HfPt3Se6Te2 (P3m1)

The starting structure is that of PtSe2 (P-3m1), with 1/4 of the Se replaced by Te and 1/4 of the Pt replaced by Hf in one ordered arrangement.

Method
VASP relaxed the cell in r2SCAN+D3(BJ), with PBE PAW potentials (Se, Te, Hf_pv, Pt), a 450 eV cutoff, Gaussian smearing of 0.1 eV. That geometry also served for the hybrid HSE06+D3(BJ) (VASP). A copy was also relaxed with rev-vdW-DF2 (VASP) and SCAN+rVV10 (VASP).

Computing times, on virtual CPUs of a shared Intel Xeon server
Method | k-points | One run
r2SCAN+D3(BJ) (VASP) | 9×9×2 | not given
r2SCAN+D3(BJ) (GPAW) | 9×9×2 | 2.5 min on 8 CPUs
rev-vdW-DF2 (VASP) | 9×9×2 | not given
r2SCAN+rVV10 (VASP) | 9×9×2 | not given
SCAN+rVV10 (VASP) | 9×9×2 | not given
HSE06+D3(BJ) (VASP) | 8×8×2 | not given
HSE12 (VASP) | 5×5×1 | not given
One run is the wall time to compute the 12-atom cell from scratch, at fixed geometry with those k-points, plus any analysis of its bands, orbitals and charges, which differs between methods. HSE06+D3(BJ) (VASP) takes its exact exchange from every second k-point along each axis.

HSE06+D3(BJ) tends to make a metal's bands too wide and its moments too large, so a GGA is often nearer to measurement. SCAN+rVV10 is the meta-GGA SCAN with nonlocal correlation for dispersion forces. The density of states is a broadened average over interpolated bands, and can be 20% or more from the value at the Fermi level itself.

Structure
The crystal is trigonal (P3m1). Its primitive cell in extended XYZ format, in Å:
12
Lattice="3.8083 0 0 -1.9041 3.2981 0 0 0 22.1797" pbc="T T T"
Se 1.904 1.099 3.958
Se 0 2.199 1.021
Se 0 2.199 7.02
Se 1.904 1.099 15.304
Se 0 2.199 12.895
Se 0 2.199 17.82
Te 1.904 1.099 10.154
Te 1.904 1.099 20.469
Hf 0 0 5.478
Pt 0 0 21.884
Pt 0 0 11.598
Pt 0 0 16.567

Properties
Method | Formation energy (eV/atom) | Volume per atom (Å³) | Density of states within 0.4 eV of E_F (states/eV per atom)
r2SCAN+D3(BJ) | −0.699 | 23.21 | 0.26
HSE06+D3(BJ) | n/a | n/a | 0.19
rev-vdW-DF2 | −0.594 | 23.13 | 0.31
SCAN+rVV10 | −0.728 | 23.29 | 0.22

It has no band gap in r2SCAN+D3(BJ), and the states at the Fermi level are mainly Pt d and Se p. It has none in HSE06+D3(BJ) either.